Relaxed structures: MgAl2O4

In MgAl2O4, one Al atom in 12 was replaced by Se or Te. All runs used one cell of 42 atoms, in which the atoms and the lattice relaxed.

Se substituting for Al in MgAl2O4 (Cmcm), 1 in 12, spin-polarized, relaxed in HSE06:
42
Lattice="4.2145 4.6172 0.0045 -4.2145 4.6172 0.0045 0 0.0091 9.5243" pbc="T T T"
Al 0.045 3.453 0.584
Al 2.774 3.453 0.584
O -1.198 2.1 0.999
O 1.41 2.132 0.986
O -0.197 6.717 1.003
Se -2.805 3.108 1.149
Mg -0.003 1.102 2.366
O -0.039 4.169 2.355
O 2.858 4.169 2.355
Mg -1.392 5.719 2.371
O -2.805 4.273 2.593
Mg 1.41 5.477 2.722
O -1.412 2.143 3.719
O 1.41 2.148 3.684
O 0.016 6.76 3.723
Al -0.01 3.374 4.062
Al 2.829 3.374 4.062
Al -2.805 3.389 4.216
O 1.41 4.632 4.655
O -0.002 0.006 4.763
O -1.394 4.623 4.768
Al -2.805 5.87 5.449
Al -0.018 5.877 5.467
Al 2.837 5.877 5.467
O 0.021 2.486 5.759
O -1.416 7.104 5.763
O 1.41 7.083 5.808
Mg 1.41 3.556 7.121
O 0.028 5.047 7.062
O 2.791 5.047 7.062
O -2.805 5.073 7.122
Mg -1.399 3.653 7.287
Mg 0.003 8.27 7.291
O 0.021 2.509 8.406
O 1.41 7.004 8.411
O -1.416 7.126 8.411
Al -0.002 5.868 8.712
Al 2.821 5.868 8.712
Al -2.805 5.812 8.839
O -1.248 4.688 9.356
O 4.067 4.688 9.356
O 1.41 4.632 9.493

Se substituting for Al in MgAl2O4 (Cmcm), 1 in 12, spin-polarized, relaxed in PBEsol:
42
Lattice="4.2363 4.6342 0.0052 -4.2363 4.6342 0.0052 0 0.0105 9.5173" pbc="T T T"
Al 0.046 3.453 0.592
Al 2.787 3.453 0.592
O -1.183 2.078 0.991
O 1.417 2.132 0.993
O -0.22 6.712 0.996
Se -2.819 3.127 1.112
Mg -0.001 1.1 2.375
O -0.038 4.182 2.352
O 2.871 4.182 2.352
Mg -1.402 5.735 2.38
O -2.819 4.311 2.592
Mg 1.417 5.513 2.682
O -1.421 2.154 3.713
O 1.417 2.16 3.688
O 0.018 6.788 3.719
Al -0.009 3.394 4.058
Al 2.843 3.394 4.058
Al -2.819 3.406 4.201
O 1.417 4.662 4.656
O -0.005 0.014 4.761
O -1.398 4.648 4.766
Al -2.819 5.901 5.448
Al -0.014 5.903 5.461
Al 2.848 5.903 5.461
O 0.016 2.509 5.763
O -1.419 7.143 5.768
O 1.417 7.126 5.819
Mg 1.417 3.578 7.128
O -2.819 5.089 7.114
O 0.03 5.073 7.066
O 2.803 5.073 7.066
Mg -1.401 3.662 7.255
Mg -0.001 8.296 7.26
O 0.025 2.517 8.396
O 1.417 7.04 8.432
O -1.428 7.151 8.402
Al -0.008 5.888 8.722
Al 2.842 5.888 8.722
Al -2.819 5.829 8.832
O -1.269 4.686 9.354
O 4.103 4.686 9.354
O 1.417 4.648 9.491

Se substituting for Al in MgAl2O4 (Cmcm), 1 in 12, spin-polarized, relaxed in r2SCAN:
42
Lattice="4.2201 4.6235 0.0046 -4.2201 4.6235 0.0046 0 0.0092 9.5361" pbc="T T T"
Al 0.044 3.455 0.586
Al 2.779 3.455 0.586
O -1.191 2.087 0.996
O 1.411 2.133 0.989
O -0.206 6.711 1
Se -2.809 3.113 1.155
Mg -0.002 1.107 2.374
O -0.04 4.174 2.356
O 2.862 4.174 2.356
Mg -1.396 5.73 2.379
O -2.809 4.296 2.608
Mg 1.411 5.491 2.716
O -1.413 2.149 3.723
O 1.411 2.156 3.692
O 0.016 6.773 3.727
Al -0.01 3.382 4.066
Al 2.833 3.382 4.066
Al -2.809 3.396 4.221
O 1.411 4.643 4.659
O -0.003 0.009 4.771
O -1.394 4.632 4.776
Al -2.809 5.881 5.46
Al -0.017 5.886 5.475
Al 2.84 5.886 5.475
O 0.019 2.493 5.769
O -1.417 7.116 5.773
O 1.411 7.096 5.817
Mg 1.411 3.56 7.134
O -2.809 5.079 7.129
O 0.029 5.055 7.072
O 2.794 5.055 7.072
Mg -1.4 3.654 7.29
Mg 0.002 8.277 7.295
O 0.022 2.51 8.416
O 1.411 7.015 8.419
O -1.419 7.133 8.42
Al -0.002 5.875 8.724
Al 2.825 5.875 8.724
Al -2.809 5.815 8.848
O -1.252 4.689 9.363
O 4.075 4.689 9.363
O 1.411 4.636 9.503

Te substituting for Al in MgAl2O4 (Cmcm), 1 in 12, spin-polarized, relaxed in HSE06:
42
Lattice="4.2505 4.6318 0.0179 -4.2505 4.6318 0.0179 0 0.0366 9.581" pbc="T T T"
Al 0.07 3.431 0.587
Al 2.764 3.431 0.587
O -1.128 2.051 0.971
O 1.417 2.125 0.982
O -0.289 6.683 0.989
Te -2.834 3.136 1.148
Mg -0.01 1.137 2.437
O -0.055 4.177 2.387
O 2.889 4.177 2.387
Mg -1.407 5.769 2.455
O -2.834 4.412 2.759
Mg 1.417 5.463 2.8
O -1.426 2.178 3.775
O 1.417 2.209 3.751
O 0.009 6.809 3.793
Al -0.02 3.41 4.122
Al 2.853 3.41 4.122
Al -2.834 3.439 4.281
O 1.417 4.676 4.711
O -1.386 4.662 4.866
O 4.219 4.662 4.866
Al -2.834 5.926 5.511
Al -0.024 5.926 5.532
Al 2.858 5.926 5.532
O 0.015 2.521 5.814
O -1.432 7.153 5.832
O 1.417 7.135 5.884
O 0.039 5.101 7.129
O 2.794 5.101 7.129
Mg 1.417 3.605 7.176
O -2.834 5.105 7.173
Mg -1.396 3.705 7.316
Mg -0.021 8.337 7.334
O 0.033 2.524 8.439
O 1.417 7.036 8.544
O -1.45 7.156 8.457
Al -0.03 5.896 8.786
Al 2.864 5.896 8.786
Al -2.834 5.868 8.873
O -1.258 4.672 9.366
O 4.091 4.672 9.366
O 1.417 4.648 9.566

Te substituting for Al in MgAl2O4 (Cmcm), 1 in 12, spin-polarized, relaxed in PBEsol:
42
Lattice="4.2678 4.6489 0.0183 -4.2678 4.6489 0.0183 0 0.0375 9.5876" pbc="T T T"
Al 0.068 3.438 0.594
Al 2.777 3.438 0.594
O -1.124 2.039 0.971
O 1.423 2.128 0.992
O -0.299 6.687 0.989
Te -2.845 3.162 1.141
Mg -0.012 1.144 2.445
O -0.057 4.189 2.386
O 2.902 4.189 2.386
Mg -1.411 5.793 2.463
O -2.845 4.447 2.763
Mg 1.423 5.494 2.771
O -1.433 2.186 3.775
O 1.423 2.219 3.756
O 0.01 6.835 3.793
Al -0.019 3.429 4.124
Al 2.864 3.429 4.124
Al -2.845 3.451 4.277
O 1.423 4.702 4.714
O -1.389 4.683 4.868
O 4.234 4.683 4.868
Al -0.022 5.948 5.535
Al 2.867 5.948 5.535
Al -2.845 5.952 5.517
O 0.012 2.539 5.825
O -1.434 7.188 5.843
O 1.423 7.17 5.896
O 0.039 5.12 7.14
O 2.806 5.12 7.14
Mg 1.423 3.62 7.191
O -2.845 5.123 7.177
Mg -1.403 3.71 7.304
Mg -0.02 8.359 7.322
O 0.036 2.534 8.446
O 1.423 7.07 8.547
O -1.458 7.183 8.464
Al -0.03 5.918 8.801
Al 2.875 5.918 8.801
Al -2.845 5.884 8.882
O -1.273 4.679 9.377
O 4.118 4.679 9.377
O 1.423 4.668 9.574

Te substituting for Al in MgAl2O4 (Cmcm), 1 in 12, spin-polarized, relaxed in r2SCAN:
42
Lattice="4.2547 4.6376 0.0178 -4.2547 4.6376 0.0178 0 0.0363 9.5986" pbc="T T T"
Al 0.068 3.436 0.589
Al 2.768 3.436 0.589
O -1.124 2.046 0.971
O 1.418 2.128 0.986
O -0.294 6.684 0.989
Te -2.836 3.141 1.163
Mg -0.009 1.144 2.442
O -0.056 4.183 2.39
O 2.892 4.183 2.39
Mg -1.409 5.781 2.46
O -2.836 4.427 2.772
Mg 1.418 5.475 2.802
O -1.427 2.182 3.782
O 1.418 2.214 3.758
O 0.009 6.819 3.8
Al -0.019 3.416 4.129
Al 2.856 3.416 4.129
Al -2.836 3.445 4.292
O 1.418 4.683 4.719
O -1.387 4.668 4.875
O 4.223 4.668 4.875
Al -2.836 5.934 5.524
Al -0.024 5.932 5.544
Al 2.861 5.932 5.544
O 0.015 2.525 5.826
O -1.433 7.162 5.844
O 1.418 7.144 5.895
O 0.039 5.106 7.143
O 2.797 5.106 7.143
Mg 1.418 3.607 7.191
O -2.836 5.11 7.185
Mg -1.399 3.703 7.329
Mg -0.019 8.341 7.347
O 0.034 2.526 8.454
O 1.418 7.045 8.548
O -1.452 7.164 8.472
Al -0.028 5.904 8.801
Al 2.865 5.904 8.801
Al -2.836 5.871 8.888
O -1.26 4.676 9.379
O 4.096 4.676 9.379
O 1.418 4.654 9.581
